Relaxed structures: EuPtAl2

The crystal structure of EuPtAl2 was changed from Cmcm to R3m or R-3m. The composition was held, and the atoms and the lattice relaxed within each structure's symmetry.

EuPtAl2 (Cmcm), spin-polarized, relaxed in r2SCAN:
{"group": "Cmcm", "cell": {"a": 4.217, "b": 10.996, "c": 7.236}, "sites": [["Al", "8f", 0, 0.3295, 0.5578], ["Eu", "4c", 0, 0.0537, 0.75], ["Pt", "4c", 0, 0.218, 0.25]]}

EuPtAl2 (Cmcm), spin-polarized, relaxed in HSE12s:
{"group": "Cmcm", "cell": {"a": 4.225, "b": 11.379, "c": 7.281}, "sites": [["Al", "8f", 0, 0.3215, 0.5597], ["Eu", "4c", 0, 0.0495, 0.75], ["Pt", "4c", 0, 0.2191, 0.25]]}

EuPtAl2 (R3m), spin-polarized, relaxed in HSE12s:
{"group": "R3m", "cell": {"a": 4.333, "c": 17.182}, "sites": [["Al", "3a", 0, 0, 0.5303], ["Al", "3a", 0, 0, 0.8055], ["Eu", "3a", 0, 0, 0.9982], ["Pt", "3a", 0, 0, 0.1812]]}

EuPtAl2 (R-3m), spin-polarized, relaxed in r2SCAN:
{"group": "R-3m", "cell": {"a": 4.264, "c": 16.535}, "sites": [["Al", "6c", 0, 0, 0.2017], ["Eu", "3a", 0, 0, 0], ["Pt", "3b", 0, 0, 0.5]]}

EuPtAl2 (R-3m), spin-polarized, relaxed in HSE06:
{"group": "R-3m", "cell": {"a": 4.273, "c": 16.947}, "sites": [["Al", "6c", 0, 0, 0.2002], ["Eu", "3a", 0, 0, 0], ["Pt", "3b", 0, 0, 0.5]]}

EuPtAl2 (R-3m), spin-polarized, relaxed in HSE12s:
{"group": "R-3m", "cell": {"a": 4.275, "c": 17.108}, "sites": [["Al", "6c", 0, 0, 0.1992], ["Eu", "3a", 0, 0, 0], ["Pt", "3b", 0, 0, 0.5]]}
